Relaxed structures: MnAl4

Films of MnAl4 with (110) faces were cut to different thicknesses. Each has the bulk's composition, and bare surfaces. Indices refer to the conventional cell of the ordered crystal (I4/m). On the cubic axes of the simpler crystal in which Al and Mn aren't told apart, (110) is of the type {210}. The in-plane lattice was held at the bulk's, and all atoms relaxed.

MnAl4 (I4/m), spin-polarized, relaxed in r2SCAN (GPAW) (doubtful):
{"group": "I4/m", "cell": {"a": 6.195, "c": 3.786}, "sites": [["Al", "8h", 0.1063, 0.7053, 0.5], ["Mn", "2a", 0, 0, 0]]}

The (110) surface of MnAl4 (I4/m), 4.4 Å film, spin-polarized, relaxed in PBEsol (VASP):
5
Lattice="3.6456 0 0 -1.8228 4.4038 0 0 0 16.498" pbc="T T F"
Al 1.823 3.642 6.618
Al 0 1.783 7.316
Mn 1.823 0 8.249
Al 1.823 2.621 9.182
Al 0 0.762 9.88

The (110) surface of MnAl4 (I4/m), 8.8 Å film, spin-polarized, relaxed in PBEsol (VASP):
10
Lattice="3.6456 0 0 -1.8228 4.4038 0 0 0 20.9063" pbc="T T F"
Al 1.823 3.62 6.582
Al 0 1.746 7.312
Mn 0 4.393 8.312
Al 1.823 2.625 9.065
Al 0 0.828 9.991
Al 0 3.576 10.916
Al 1.823 1.779 11.841
Mn 0 0.011 12.594
Al 0 2.658 13.594
Al 1.823 0.783 14.324

The (110) surface of MnAl4 (I4/m), 13.2 Å film, spin-polarized, relaxed in PBEsol (VASP):
15
Lattice="3.6456 0 0 -1.8228 4.4038 0 0 0 25.3146" pbc="T T F"
Al 1.823 3.609 6.561
Al 0 1.736 7.291
Mn 0 4.398 8.344
Al 1.823 2.617 9.051
Al 0 0.827 9.989
Al 0 3.571 10.906
Al 1.823 1.735 11.828
Mn 0 0 12.657
Al 0 2.669 13.486
Al 1.823 0.832 14.409
Al 1.823 3.577 15.325
Al 0 1.786 16.263
Mn 1.823 0.006 16.971
Al 1.823 2.667 18.023
Al 0 0.795 18.754
